Relaxed structures: YNbO4

In YNbO4, a fraction x of the Y atoms was replaced by Lu. Every composition used one cell of 12 atoms with 2 of these sites, and the atoms and the lattice relaxed.

YNbO4 (I41/a), relaxed in WC (SIESTA):
{"group": "I4_1/a", "origin": 2, "cell": {"a": 5.179, "c": 10.873}, "sites": [["Nb", "4a", 0, 0.25, 0.125], ["O", "16f", 0.1825, 0.4988, 0.2169], ["Y", "4b", 0, 0.25, 0.625]]}

YLuNb2O8 (I-4), relaxed in PBEsol (VASP):
{"group": "I-4", "cell": {"a": 5.144, "c": 10.814}, "sites": [["Lu", "2c", 0, 0.5, 0.25], ["Nb", "2b", 0, 0, 0.5], ["Nb", "2d", 0, 0.5, 0.75], ["O", "8g", 0.1803, 0.2507, 0.408], ["O", "8g", 0.1844, 0.7501, 0.8406], ["Y", "2a", 0, 0, 0]]}

YLuNb2O8 (I-4), relaxed in r2SCAN (VASP):
{"group": "I-4", "cell": {"a": 5.171, "c": 10.904}, "sites": [["Lu", "2c", 0, 0.5, 0.25], ["Nb", "2b", 0, 0, 0.5], ["Nb", "2d", 0, 0.5, 0.75], ["O", "8g", 0.1776, 0.2513, 0.409], ["O", "8g", 0.1821, 0.7506, 0.8394], ["Y", "2a", 0, 0, 0]]}

YLuNb2O8 (I-4), relaxed in WC (SIESTA):
{"group": "I-4", "cell": {"a": 5.152, "c": 10.795}, "sites": [["Lu", "2c", 0, 0.5, 0.25], ["Nb", "2b", 0, 0, 0.5], ["Nb", "2d", 0, 0.5, 0.75], ["O", "8g", 0.1826, 0.2503, 0.4068], ["O", "8g", 0.1872, 0.7493, 0.8416], ["Y", "2a", 0, 0, 0]]}

LuNbO4 (I41/a), relaxed in WC (SIESTA):
{"group": "I4_1/a", "origin": 2, "cell": {"a": 5.125, "c": 10.721}, "sites": [["Lu", "4b", 0, 0.25, 0.625], ["Nb", "4a", 0, 0.25, 0.125], ["O", "16f", 0.1876, 0.0007, 0.7821]]}
